Relaxed structures: Sb4SeTe5

Films of Sb4SeTe5 with (010) faces were cut to different thicknesses. Each has the bulk's composition, and bare surfaces. Indices refer to the conventional cell of the ordered crystal (C2/m). On the hexagonal axes of the simpler crystal in which Se and Te aren't told apart, (010) is of the type {11-20}. The in-plane lattice was held at the bulk's, and all atoms relaxed.

Sb4SeTe5 (C2/m), relaxed in PBE (VASP):
{"group": "C2/m", "cell": {"a": 21.15, "b": 4.284, "c": 7.418, "beta": 96.72}, "sites": [["Sb", "4i", 0.088, 0, 0.6871], ["Sb", "4i", 0.0925, 0.5, 0.2033], ["Se", "2d", 0, 0.5, 0.5], ["Te", "2a", 0, 0, 0], ["Te", "4i", 0.1691, 0.5, 0.8868], ["Te", "4i", 0.176, 0, 0.3928]]}

The (010) surface of Sb4SeTe5 (C2/m), 4.2 Å film, relaxed in PBE (VASP):
20
Lattice="7.4177 -0.0018 0 -2.4725 21.0075 0 0 0 15.1144" pbc="T T F"
Sb 1.707 8.637 5.386
Te -1.236 10.504 5.352
Sb 3.238 12.369 5.386
Te 4.039 6.919 5.523
Te 0.906 14.087 5.523
Se 2.473 10.503 7.101
Te 0.393 7.024 7.238
Te 4.552 13.982 7.238
Sb 5.383 8.577 7.294
Sb -0.438 12.429 7.294
Sb 0.799 1.925 7.82
Sb 4.147 19.081 7.82
Te 5.788 3.478 7.877
Te -0.843 17.527 7.877
Se 3.709 -0.001 8.014
Te 2.142 3.583 9.592
Te 2.803 17.423 9.592
Sb 4.474 1.865 9.728
Sb 0.471 19.141 9.728
Te 0 0 9.762

The (010) surface of Sb4SeTe5 (C2/m), 6.3 Å film, relaxed in PBE (VASP):
30
Lattice="7.4177 -0.0018 0 -2.4725 21.0075 0 0 0 17.2289" pbc="T T F"
Te 6.057 3.493 6.444
Te -1.236 10.504 6.449
Te -1.112 17.512 6.444
Sb 0.974 2.001 6.509
Te 3.173 7.097 6.481
Te 1.772 13.909 6.481
Sb 3.971 19.005 6.509
Se 3.709 -0.001 6.701
Sb 0.724 8.31 7.17
Sb 4.221 12.695 7.17
Te 0 0 8.614
Sb 4.664 1.681 8.614
Te 2.228 3.528 8.614
Te 6.45 6.151 8.614
Sb 4.58 8.528 8.614
Se 2.473 10.503 8.614
Sb 0.365 12.478 8.614
Te -1.505 14.854 8.614
Te 2.717 17.478 8.614
Sb 0.281 19.325 8.614
Sb 0.724 8.31 10.058
Sb 4.221 12.695 10.058
Se 3.709 -0.001 10.528
Sb 0.974 2.001 10.72
Te 3.173 7.097 10.748
Te 1.772 13.909 10.748
Sb 3.971 19.005 10.72
Te 6.057 3.493 10.784
Te -1.236 10.504 10.78
Te -1.112 17.512 10.784

The (010) surface of Sb4SeTe5 (C2/m), 8.5 Å film, relaxed in PBE (VASP):
40
Lattice="7.4177 -0.0018 0 -2.4725 21.0075 0 0 0 19.3433" pbc="T T F"
Te -1.236 10.504 5.181
Te 3.886 6.857 5.269
Sb 1.616 8.681 5.254
Sb 3.329 12.325 5.254
Te 1.06 14.149 5.269
Te 0.272 6.917 6.966
Se 2.473 10.503 7.037
Te 4.673 14.089 6.966
Sb 5.244 8.496 7.079
Sb -0.299 12.51 7.079
Sb 0.89 1.901 7.61
Te 5.881 3.459 7.563
Te -0.935 17.547 7.563
Sb 4.055 19.105 7.61
Se 3.709 -0.001 7.791
Te 2.202 3.616 9.392
Te 2.743 17.389 9.392
Sb 4.583 1.882 9.5
Sb 0.363 19.124 9.5
Te 0 0 9.582
Sb 1.599 8.62 9.843
Te -1.236 10.504 9.761
Sb 3.346 12.386 9.843
Te 3.979 6.885 9.951
Te 0.966 14.12 9.951
Se 2.473 10.503 11.552
Sb 5.292 8.601 11.734
Sb -0.346 12.405 11.734
Te 0.301 7.043 11.781
Te 4.644 13.962 11.781
Se 3.709 -0.001 12.306
Sb 0.937 2.006 12.264
Sb 4.008 19 12.264
Te 5.91 3.585 12.377
Te -0.964 17.421 12.377
Sb 4.565 1.821 14.089
Te 2.296 3.645 14.074
Te 2.65 17.361 14.074
Sb 0.38 19.185 14.089
Te 0 0 14.163
